Relaxed structures: SrZr3O6

Hydrostatic pressure was applied to SrZr3O6. The atoms and the lattice relaxed at each pressure.

SrZr3O6 (R32), unstable to distortion according to a learned potential, relaxed in r2SCAN (VASP):
{"group": "R32", "cell": {"a": 5.956, "c": 12.939}, "sites": [["O", "9d", 0, 0.3578, 0], ["O", "9e", 0, 0.6016, 0.5], ["Sr", "3b", 0, 0, 0.5], ["Zr", "3a", 0, 0, 0], ["Zr", "6c", 0, 0, 0.2386]]}

SrZr3O6 (R32), at 5 GPa, relaxed in PBEsol (VASP):
{"group": "R32", "cell": {"a": 5.885, "c": 12.629}, "sites": [["O", "9d", 0, 0.3574, 0], ["O", "9e", 0, 0.6024, 0.5], ["Sr", "3b", 0, 0, 0.5], ["Zr", "3a", 0, 0, 0], ["Zr", "6c", 0, 0, 0.2408]]}

SrZr3O6 (R32), at 10 GPa, relaxed in PBEsol (VASP):
{"group": "R32", "cell": {"a": 5.852, "c": 12.427}, "sites": [["O", "9d", 0, 0.3582, 0], ["O", "9e", 0, 0.6038, 0.5], ["Sr", "3b", 0, 0, 0.5], ["Zr", "3a", 0, 0, 0], ["Zr", "6c", 0, 0, 0.2416]]}

SrZr3O6 (R32), at 15 GPa, relaxed in PBEsol (VASP):
{"group": "R32", "cell": {"a": 5.822, "c": 12.247}, "sites": [["O", "9d", 0, 0.3587, 0], ["O", "9e", 0, 0.6049, 0.5], ["Sr", "3b", 0, 0, 0.5], ["Zr", "3a", 0, 0, 0], ["Zr", "6c", 0, 0, 0.2423]]}

SrZr3O6 (R32), at 15 GPa, relaxed in r2SCAN (VASP):
{"group": "R32", "cell": {"a": 5.853, "c": 12.335}, "sites": [["O", "9d", 0, 0.3603, 0], ["O", "9e", 0, 0.6052, 0.5], ["Sr", "3b", 0, 0, 0.5], ["Zr", "3a", 0, 0, 0], ["Zr", "6c", 0, 0, 0.2411]]}
